Relaxed structures: Cd2SeTe

A uniaxial stress strained Cd2SeTe along [0001]. Positive strain is tensile. Indices refer to the conventional cell of the ordered crystal (R-3m). The atoms and the rest of the lattice relaxed, so that the only stress is the imposed one.

Cd2SeTe (R-3m), unstable to distortion according to a learned potential, relaxed in revPBE+D3(BJ) (CP2K):
{"group": "R-3m", "cell": {"a": 4.086, "c": 20.334}, "sites": [["Cd", "6c", 0, 0, 0.2442], ["Se", "3b", 0, 0, 0.5], ["Te", "3a", 0, 0, 0]]}

Cd2SeTe (R-3m), -1.2% uniaxial strain along [0001], relaxed in PBEsol (Quantum ESPRESSO):
{"group": "R-3m", "cell": {"a": 4.109, "c": 20.193}, "sites": [["Cd", "6c", 0, 0, 0.2442], ["Se", "3b", 0, 0, 0.5], ["Te", "3a", 0, 0, 0]]}

Cd2SeTe (R-3m), -1.2% uniaxial strain along [0001], relaxed in revPBE+D3(BJ) (CP2K):
{"group": "R-3m", "cell": {"a": 4.104, "c": 20.092}, "sites": [["Cd", "6c", 0, 0, 0.2442], ["Se", "3b", 0, 0, 0.5], ["Te", "3a", 0, 0, 0]]}

Cd2SeTe (R-3m), +1.2% uniaxial strain along [0001], relaxed in PBEsol (Quantum ESPRESSO):
{"group": "R-3m", "cell": {"a": 4.076, "c": 20.684}, "sites": [["Cd", "6c", 0, 0, 0.244], ["Se", "3b", 0, 0, 0.5], ["Te", "3a", 0, 0, 0]]}

Cd2SeTe (R-3m), +1.2% uniaxial strain along [0001], relaxed in revPBE+D3(BJ) (CP2K):
{"group": "R-3m", "cell": {"a": 4.069, "c": 20.58}, "sites": [["Cd", "6c", 0, 0, 0.2441], ["Se", "3b", 0, 0, 0.5], ["Te", "3a", 0, 0, 0]]}

Cd2SeTe (R-3m), +2.4% uniaxial strain along [0001], relaxed in PBEsol (Quantum ESPRESSO):
{"group": "R-3m", "cell": {"a": 4.06, "c": 20.929}, "sites": [["Cd", "6c", 0, 0, 0.244], ["Se", "3b", 0, 0, 0.5], ["Te", "3a", 0, 0, 0]]}

Cd2SeTe (R-3m), +2.4% uniaxial strain along [0001], relaxed in PBE (VASP):
{"group": "R-3m", "cell": {"a": 4.143, "c": 21.314}, "sites": [["Cd", "6c", 0, 0, 0.2441], ["Se", "3b", 0, 0, 0.5], ["Te", "3a", 0, 0, 0]]}

Cd2SeTe (R-3m), +2.4% uniaxial strain along [0001], relaxed in revPBE+D3(BJ) (CP2K):
{"group": "R-3m", "cell": {"a": 4.052, "c": 20.824}, "sites": [["Cd", "6c", 0, 0, 0.2441], ["Se", "3b", 0, 0, 0.5], ["Te", "3a", 0, 0, 0]]}

Cd2SeTe (R-3m), +2.4% uniaxial strain along [0001], other dimensions held, relaxed in PBEsol (Quantum ESPRESSO):
{"group": "R-3m", "cell": {"a": 4.093, "c": 20.929}, "sites": [["Cd", "6c", 0, 0, 0.244], ["Se", "3b", 0, 0, 0.5], ["Te", "3a", 0, 0, 0]]}

Cd2SeTe (R-3m), +2.4% uniaxial strain along [0001], other dimensions held, relaxed in revPBE+D3(BJ) (CP2K):
{"group": "R-3m", "cell": {"a": 4.086, "c": 20.824}, "sites": [["Cd", "6c", 0, 0, 0.2441], ["Se", "3b", 0, 0, 0.5], ["Te", "3a", 0, 0, 0]]}
